Relaxed structures: FeCoNi6

One point defect at a time was put into FeCoNi6: Ni vacancy (next to 4 Co and 8 Ni); Ni vacancy (next to 2 Co, 2 Fe and 8 Ni); Co-on-Ni antisite (next to 4 Fe and 8 Ni). The perfect cell has 32 atoms. Its lattice was held, and the atoms relaxed.

A neutral Ni vacancy (next to 4 Co and 8 Ni) in FeCoNi6 (P4/mmm), 32-atom cell, spin-polarized, relaxed in PBEsol:
{"group": "I4/mmm", "cell": {"a": 6.951, "c": 13.928}, "sites": [["Co", "8h", 0.246, 0.246, 0.5], ["Fe", "8f", 0.25, 0.25, 0.25], ["Ni", "2a", 0, 0, 0], ["Ni", "4c", 0, 0.5, 0], ["Ni", "4d", 0, 0.5, 0.25], ["Ni", "4e", 0, 0, 0.2507], ["Ni", "16n", 0, 0.2483, 0.377], ["Ni", "16n", 0, 0.2506, 0.1243]]}

A neutral Ni vacancy (next to 2 Co, 2 Fe and 8 Ni) in FeCoNi6 (P4/mmm), 32-atom cell, spin-polarized, relaxed in PBEsol:
{"group": "Imm2", "cell": {"a": 6.951, "b": 6.951, "c": 13.928}, "sites": [["Co", "4d", 0, 0.2496, 0.4999], ["Co", "4d", 0, 0.2557, 0.0026], ["Fe", "4d", 0, 0.2505, 0.7502], ["Fe", "4d", 0, 0.2575, 0.2464], ["Ni", "2a", 0, 0, 0.1239], ["Ni", "2a", 0, 0, 0.3747], ["Ni", "2a", 0, 0, 0.6247], ["Ni", "2a", 0, 0, 0.8782], ["Ni", "2b", 0, 0.5, 0.3748], ["Ni", "2b", 0, 0.5, 0.6248], ["Ni", "2b", 0, 0.5, 0.8762], ["Ni", "4c", 0.248, 0, 0.2498], ["Ni", "4c", 0.2482, 0.5, 0.0011], ["Ni", "4c", 0.2494, 0, 0.7495], ["Ni", "4c", 0.25, 0, 0.0003], ["Ni", "8e", 0.249, 0.2516, 0.1241], ["Ni", "8e", 0.2496, 0.25, 0.3755]]}

A neutral Co-on-Ni antisite (next to 4 Fe and 8 Ni) in FeCoNi6 (P4/mmm), 32-atom cell, spin-polarized, relaxed in PBEsol:
{"group": "I4/mmm", "cell": {"a": 6.951, "c": 13.928}, "sites": [["Co", "2b", 0, 0, 0.5], ["Co", "8f", 0.25, 0.25, 0.25], ["Fe", "8h", 0.2488, 0.2488, 0.5], ["Ni", "2a", 0, 0, 0], ["Ni", "4c", 0, 0.5, 0], ["Ni", "4d", 0, 0.5, 0.25], ["Ni", "4e", 0, 0, 0.2493], ["Ni", "16n", 0, 0.2497, 0.3742], ["Ni", "16n", 0, 0.2503, 0.1256]]}
